Crystal record: Tl5BiTe4 (C2/m)

The starting structure is a calculated one from the Alexandria database (agm006066035).

Method
HSE06: hybrid DFT (our DFT code), gave the structure
r2SCAN: meta-GGA DFT (our DFT code), relaxed for itself
r2SCAN+SOC: meta-GGA DFT (our DFT code), at the HSE06 geometry
PET-MAD-S 1.6: machine-learned potential, relaxed for itself

Computing times, on virtual CPUs of a shared AMD EPYC server
Method | k-points | One run
HSE06 (our DFT code) | 6×3×6 | 55 s on 8 CPUs
r2SCAN (our DFT code) | 6×3×6 | 71 s on 2 CPUs
r2SCAN+SOC (our DFT code) | 6×3×6 | 88 s on 4 CPUs
mTASK (VASP) | 6×3×6 | not given
HISS (our DFT code) | 4×2×4 | 96 s on 2 CPUs
PET-MAD-S 1.6 | n/a | under 1 s on 1 CPU
One run is the wall time to compute the 10-atom cell from scratch, at fixed geometry with those k-points, plus any analysis of its bands, orbitals and charges, which differs between methods. Semilocal runs correct the energies, forces and stresses of HISS (our DFT code) for a coarse k-mesh, and a single run's time leaves them out.

Structure
data_Tl5BiTe4
_symmetry_space_group_name_H-M 'C2/m'
_symmetry_Int_Tables_number 12
_cell_length_a 20.427
_cell_length_b 4.601
_cell_length_c 8.214
_cell_angle_alpha 90
_cell_angle_beta 106.34
_cell_angle_gamma 90
loop_
_atom_site_label
_atom_site_fract_x
_atom_site_fract_y
_atom_site_fract_z
Te1 0.1357 0 0.8057
Te2 0.559 0 0.3193
Tl1 0 0 0
Tl2 0.3026 0 0.3919
Tl3 0.6798 0 0.0985
Bi1 0 0 0.5

Bi has 6 Te at 3.15 to 3.17 Å.

Stability
At 0 K, PBEsol in our DFT code finds no imaginary vibration at the zone centre.

Properties
Property | Method and value
Band gap (eV) | HSE06 gives 0.64, r2SCAN gives 0.58, r2SCAN+SOC gives 0.26
Formation energy (eV/atom) | HSE06 gives −0.307, r2SCAN gives −0.323, PET-MAD-S 1.6 gives −0.354
Volume per atom (Å³) | HSE06 gives 37.03, r2SCAN gives 36.76, PET-MAD-S 1.6 gives 37.00
Bulk modulus (GPa) | PET-MAD-S 1.6 gives 21
Harmonic-mean electron mass (m_e) | r2SCAN gives 0.198
Harmonic-mean hole mass (m_e) | r2SCAN gives 0.27
Shear modulus (GPa) | PET-MAD-S 1.6 gives 6
Debye temperature from elasticity (K) | PET-MAD-S 1.6 gives 89

In HSE06 the gap is indirect. mTASK in the program VASP disagrees on the band gap, giving 1.16 eV.